Relaxed structures: SnPtS3Te

One point defect at a time was put into SnPtS3Te: S vacancy (site 3 of 6); Te-on-Sn antisite (site 2 of 2). The perfect cell has 24 atoms. Its lattice was held, and the atoms relaxed.

SnPtS3Te (started in Cm), relaxed in r2SCAN+D3(BJ):
24
Lattice="0 7.381 0 1.5847 -3.6905 -6.1935 -12.4665 -1.8453 0.0624" pbc="T T T"
S -1.898 0 -4.861
S -1.898 3.69 -4.861
S -4.995 -1.846 -4.571
S -4.995 1.845 -4.571
S -8.621 -3.69 -4.499
S -8.621 0 -4.499
Pt -9.962 -1.845 -3.716
Pt -9.962 1.846 -3.716
Sn -3.851 0 -3.183
Sn -3.851 3.69 -3.183
S -11.303 0 -2.931
S -11.303 3.691 -2.931
S -2.695 1.845 -1.799
S -2.695 5.536 -1.799
S -5.768 0 -1.465
S -5.768 3.69 -1.465
Te -8.94 -1.845 -1.24
Te -8.94 1.846 -1.24
Pt -10.752 0 -0.618
Pt -10.752 3.691 -0.618
Te -0.102 0 -0.059
Sn -4.618 1.845 -0.069
Te -0.102 3.691 -0.059
Sn -4.618 5.536 -0.069

SnPtS3Te (Cm), relaxed in rVV10:
{"group": "Cm", "cell": {"a": 24.544, "b": 3.756, "c": 6.55, "beta": 105.46}, "sites": [["Pt", "2a", 0.4375, 0, 0.1091], ["Pt", "2a", 0.4376, 0.5, 0.6095], ["S", "2a", 0.1237, 0, 0.7817], ["S", "2a", 0.1246, 0.5, 0.2908], ["S", "2a", 0.2498, 0, 0.2438], ["S", "2a", 0.2511, 0.5, 0.7466], ["S", "2a", 0.3905, 0, 0.734], ["S", "2a", 0.4849, 0, 0.4843], ["Sn", "2a", 0.186, 0.5, 0.0131], ["Sn", "2a", 0.1883, 0, 0.5183], ["Te", "2a", 0.0074, 0, 0.0127], ["Te", "2a", 0.3684, 0.5, 0.2062]]}

A neutral S vacancy (site 3 of 6) in SnPtS3Te (Cm), 24-atom cell, relaxed in r2SCAN+D3(BJ):
23
Lattice="0 7.381 0 1.5847 -3.6905 -6.1935 -12.4665 -1.8453 0.0624" pbc="T T T"
Te 1.501 -0.004 -6.169
S -1.989 0.016 -4.946
S -1.831 3.656 -4.898
S -5.042 -2.218 -4.636
S -8.59 -3.689 -4.428
S -8.592 0.006 -4.435
Pt -9.935 1.853 -3.652
Pt -9.921 -1.842 -3.638
Sn -4.442 0.167 -3.51
Sn -3.627 3.822 -3.091
S -11.268 0.003 -2.861
S -11.273 3.697 -2.868
S -2.643 -1.571 -2.029
S -2.766 1.844 -1.889
S -5.729 3.69 -1.527
S -5.871 -0.191 -1.25
Te -8.914 1.86 -1.18
Te -8.923 -1.855 -1.134
Pt -10.739 3.69 -0.554
Pt -10.715 0.01 -0.547
Sn -4.318 5.519 -0.254
Sn -4.649 1.817 -0.129
Te -0.067 0.019 -0.004

A neutral S vacancy (site 3 of 6) in SnPtS3Te (Cm), 24-atom cell, relaxed in rVV10:
23
Lattice="0 7.5128 0 1.635 -3.7564 -6.3424 -12.2703 -1.8782 0.2152" pbc="T T T"
Te 1.494 -0.029 -6.291
S -1.895 0.045 -5.002
S -1.685 3.748 -4.981
S -5.005 -2.27 -4.729
S -8.338 -3.77 -4.389
S -8.344 -0.004 -4.401
Pt -9.684 -1.89 -3.565
Sn -4.458 0.171 -3.577
Pt -9.71 1.877 -3.592
Sn -3.53 3.899 -3.143
S -11.058 -0.01 -2.765
S -11.069 3.751 -2.775
S -2.55 -1.578 -2.053
S -2.665 1.873 -1.916
S -5.697 3.765 -1.543
S -5.867 -0.17 -1.235
Te -8.67 1.887 -1.069
Te -8.681 -1.912 -0.99
Pt -10.505 0.003 -0.404
Pt -10.55 3.738 -0.415
Sn -4.248 5.64 -0.229
Sn -4.577 1.88 -0.099
Te -0.114 0.018 -0.008

A neutral Te-on-Sn antisite (site 2 of 2) in SnPtS3Te (Cm), 24-atom cell, relaxed in r2SCAN+D3(BJ):
24
Lattice="0 7.381 0 1.5847 -3.6905 -6.1935 -12.4665 -1.8453 0.0624" pbc="T T T"
S -1.864 0.055 -4.822
S -1.864 3.635 -4.822
S -4.996 1.845 -4.573
S -8.622 -3.69 -4.497
S -5.054 -1.845 -4.521
S -8.622 0 -4.497
Pt -9.961 -1.845 -3.714
Pt -9.962 1.846 -3.714
Sn -3.85 -0.001 -3.185
Sn -3.851 3.691 -3.185
S -11.302 0 -2.929
S -11.302 3.691 -2.929
S -2.637 1.845 -1.851
S -2.694 5.535 -1.803
S -5.801 -0.055 -1.509
S -5.801 3.745 -1.509
Te -8.943 -1.844 -1.237
Te -8.943 1.845 -1.237
Pt -10.753 0 -0.616
Pt -10.752 3.691 -0.616
Te -0.102 -0.001 -0.059
Te -4.617 1.845 -0.072
Te -0.101 3.692 -0.058
Sn -4.618 5.535 -0.071

A neutral Te-on-Sn antisite (site 2 of 2) in SnPtS3Te (Cm), 24-atom cell, relaxed in rVV10:
24
Lattice="0 7.5128 0 1.635 -3.7564 -6.3424 -12.2703 -1.8782 0.2152" pbc="T T T"
S -1.721 0.044 -4.877
S -1.722 3.713 -4.876
S -4.994 -1.877 -4.598
S -4.94 1.878 -4.637
S -8.386 -3.757 -4.477
S -8.384 0 -4.476
Pt -9.746 -1.878 -3.667
Pt -9.747 1.878 -3.667
Sn -3.772 0 -3.214
Sn -3.774 3.756 -3.214
S -11.109 0 -2.853
S -11.109 3.756 -2.853
S -2.524 1.879 -1.835
S -2.575 5.634 -1.802
S -5.763 -0.047 -1.49
S -5.766 3.803 -1.489
Te -8.711 -1.877 -1.137
Te -8.711 1.877 -1.138
Pt -10.563 0 -0.493
Pt -10.56 3.757 -0.493
Te -0.162 -0.004 -0.071
Te -0.16 3.76 -0.069
Te -4.543 1.878 -0.013
Sn -4.541 5.635 -0.015
